Relaxed structures: Co4Pd3

The amount of Cd in Co4Pd3 was varied, by putting it in place of one Pd atom (site 1 of 6) in cells of 42 and 14 atoms. In each cell the atoms and the lattice relaxed.

Co4Pd3 (P3m1), spin-polarized, relaxed in r2SCAN+rVV10:
{"group": "P3m1", "cell": {"a": 2.64, "c": 29.342}, "sites": [["Co", "1a", 0, 0, 0.2422], ["Co", "1a", 0, 0, 0.8223], ["Co", "1c", "2/3", "1/3", 0.0325], ["Co", "1c", "2/3", "1/3", 0.1788], ["Co", "1c", "2/3", "1/3", 0.4673], ["Co", "1c", "2/3", "1/3", 0.6124], ["Co", "1c", "2/3", "1/3", 0.758], ["Co", "1c", "2/3", "1/3", 0.8863], ["Pd", "1a", 0, 0, 0.1057], ["Pd", "1a", 0, 0, 0.3958], ["Pd", "1a", 0, 0, 0.5401], ["Pd", "1a", 0, 0, 0.685], ["Pd", "1a", 0, 0, 0.9594], ["Pd", "1c", "2/3", "1/3", 0.3142]]}

Co4Pd3 (P3m1), spin-polarized, relaxed in HSEsol:
{"group": "P3m1", "cell": {"a": 2.685, "c": 29.282}, "sites": [["Co", "1a", 0, 0, 0.2427], ["Co", "1a", 0, 0, 0.8228], ["Co", "1c", "2/3", "1/3", 0.0326], ["Co", "1c", "2/3", "1/3", 0.1788], ["Co", "1c", "2/3", "1/3", 0.4666], ["Co", "1c", "2/3", "1/3", 0.6126], ["Co", "1c", "2/3", "1/3", 0.7592], ["Co", "1c", "2/3", "1/3", 0.8861], ["Pd", "1a", 0, 0, 0.106], ["Pd", "1a", 0, 0, 0.3942], ["Pd", "1a", 0, 0, 0.5393], ["Pd", "1a", 0, 0, 0.6858], ["Pd", "1a", 0, 0, 0.9596], ["Pd", "1c", "2/3", "1/3", 0.3138]]}

Co4Pd3 (P3m1), spin-polarized, relaxed in HSE06:
{"group": "P3m1", "cell": {"a": 2.728, "c": 29.735}, "sites": [["Co", "1a", 0, 0, 0.2437], ["Co", "1a", 0, 0, 0.8237], ["Co", "1c", "2/3", "1/3", 0.0337], ["Co", "1c", "2/3", "1/3", 0.1793], ["Co", "1c", "2/3", "1/3", 0.4662], ["Co", "1c", "2/3", "1/3", 0.6114], ["Co", "1c", "2/3", "1/3", 0.7567], ["Co", "1c", "2/3", "1/3", 0.8878], ["Pd", "1a", 0, 0, 0.1064], ["Pd", "1a", 0, 0, 0.3941], ["Pd", "1a", 0, 0, 0.538], ["Pd", "1a", 0, 0, 0.684], ["Pd", "1a", 0, 0, 0.9608], ["Pd", "1c", "2/3", "1/3", 0.3141]]}

Cd substituting for Pd (site 1 of 6) in Co4Pd3 (P3m1), 5.56% Cd, spin-polarized, relaxed in r2SCAN:
{"group": "P31m", "cell": {"a": 4.594, "c": 29.616}, "sites": [["Cd", "1a", 0, 0, 0.1053], ["Co", "1a", 0, 0, 0.2437], ["Co", "1a", 0, 0, 0.8208], ["Co", "2b", "1/3", "2/3", 0.2445], ["Co", "2b", "1/3", "2/3", 0.821], ["Co", "3c", 0, 0.6544, 0.0297], ["Co", "3c", 0, 0.6578, 0.1813], ["Co", "3c", 0, 0.6653, 0.4684], ["Co", "3c", 0, 0.6655, 0.6126], ["Co", "3c", 0, 0.6662, 0.7572], ["Co", "3c", 0, 0.6683, 0.8844], ["Pd", "1a", 0, 0, 0.3973], ["Pd", "1a", 0, 0, 0.5407], ["Pd", "1a", 0, 0, 0.6848], ["Pd", "1a", 0, 0, 0.958], ["Pd", "2b", "1/3", "2/3", 0.1058], ["Pd", "2b", "1/3", "2/3", 0.3972], ["Pd", "2b", "1/3", "2/3", 0.5407], ["Pd", "2b", "1/3", "2/3", 0.6848], ["Pd", "2b", "1/3", "2/3", 0.9564], ["Pd", "3c", 0, 0.667, 0.3159]]}

Cd substituting for Pd (site 1 of 6) in Co4Pd3 (P3m1), 5.56% Cd, spin-polarized, relaxed in PBEsol:
{"group": "P31m", "cell": {"a": 4.555, "c": 29.284}, "sites": [["Cd", "1a", 0, 0, 0.1048], ["Co", "1a", 0, 0, 0.2433], ["Co", "1a", 0, 0, 0.8212], ["Co", "2b", "1/3", "2/3", 0.244], ["Co", "2b", "1/3", "2/3", 0.8213], ["Co", "3c", 0, 0.6533, 0.0301], ["Co", "3c", 0, 0.66, 0.1809], ["Co", "3c", 0, 0.6664, 0.757], ["Co", "3c", 0, 0.6666, 0.6121], ["Co", "3c", 0, 0.6671, 0.4683], ["Co", "3c", 0, 0.6685, 0.8857], ["Pd", "1a", 0, 0, 0.3969], ["Pd", "1a", 0, 0, 0.5402], ["Pd", "1a", 0, 0, 0.6844], ["Pd", "1a", 0, 0, 0.9594], ["Pd", "2b", "1/3", "2/3", 0.1053], ["Pd", "2b", "1/3", "2/3", 0.397], ["Pd", "2b", "1/3", "2/3", 0.5402], ["Pd", "2b", "1/3", "2/3", 0.6844], ["Pd", "2b", "1/3", "2/3", 0.9577], ["Pd", "3c", 0, 0.6669, 0.3157]]}

Cd substituting for Pd (site 1 of 6) in Co4Pd3 (P3m1), 16.7% Cd, spin-polarized, relaxed in r2SCAN:
14
Lattice="2.6704 0 0 -1.3352 2.3126 0 0 0 29.7539" pbc="T T T"
Co 1.335 0.771 0.753
Cd 0 0 3.126
Co 1.335 0.771 5.497
Co 0 0 7.363
Pd 1.335 0.771 9.482
Pd 0 0 11.88
Co 1.335 0.771 13.977
Pd 0 0 16.121
Co 1.335 0.771 18.234
Pd 0 0 20.358
Co 1.335 0.771 22.5
Co 0 0 24.37
Co 1.335 0.771 26.238
Pd 0 0 28.379

Cd substituting for Pd (site 1 of 6) in Co4Pd3 (P3m1), 16.7% Cd, spin-polarized, relaxed in PBEsol:
14
Lattice="2.6439 0 0 -1.3219 2.2897 0 0 0 29.4111" pbc="T T T"
Co 1.322 0.763 0.771
Cd 0 0 3.09
Co 1.322 0.763 5.433
Co 0 0 7.265
Pd 1.322 0.763 9.36
Pd 0 0 11.731
Co 1.322 0.763 13.807
Pd 0 0 15.904
Co 1.322 0.763 18.002
Pd 0 0 20.108
Co 1.322 0.763 22.224
Co 0 0 24.101
Co 1.322 0.763 25.984
Pd 0 0 28.096

Cd substituting for Pd (site 1 of 6) in Co4Pd3 (P3m1), 16.7% Cd, spin-polarized, relaxed in r2SCAN+rVV10:
14
Lattice="2.659 0 0 -1.3295 2.3028 0 0 0 29.6253" pbc="T T T"
Co 1.33 0.768 0.76
Cd 0 0 3.116
Co 1.33 0.768 5.472
Co 0 0 7.332
Pd 1.33 0.768 9.443
Pd 0 0 11.823
Co 1.33 0.768 13.911
Pd 0 0 16.04
Co 1.33 0.768 18.148
Pd 0 0 20.266
Co 1.33 0.768 22.398
Co 0 0 24.267
Co 1.33 0.768 26.134
Pd 0 0 28.265

Cd substituting for Pd (site 1 of 6) in Co4Pd3 (P3m1), 16.7% Cd, spin-polarized, relaxed in HSEsol:
14
Lattice="2.7046 0 0 -1.3523 2.3423 0 0 0 29.5437" pbc="T T T"
Co 1.352 0.781 0.768
Cd 0 0 3.155
Co 1.352 0.781 5.458
Co 0 0 7.329
Pd 1.352 0.781 9.394
Pd 0 0 11.739
Co 1.352 0.781 13.845
Pd 0 0 15.96
Co 1.352 0.781 18.095
Pd 0 0 20.226
Co 1.352 0.781 22.363
Co 0 0 24.216
Co 1.352 0.781 26.057
Pd 0 0 28.198

Cd substituting for Pd (site 1 of 6) in Co4Pd3 (P3m1), 16.7% Cd, spin-polarized, relaxed in HSE06:
14
Lattice="2.7446 0 0 -1.3723 2.3769 0 0 0 30.0463" pbc="T T T"
Co 1.372 0.792 0.805
Cd 0 0 3.241
Co 1.372 0.792 5.575
Co 0 0 7.484
Pd 1.372 0.792 9.566
Pd 0 0 11.941
Co 1.372 0.792 14.072
Pd 0 0 16.192
Co 1.372 0.792 18.367
Pd 0 0 20.513
Co 1.372 0.792 22.666
Co 0 0 24.648
Co 1.372 0.792 26.544
Pd 0 0 28.708
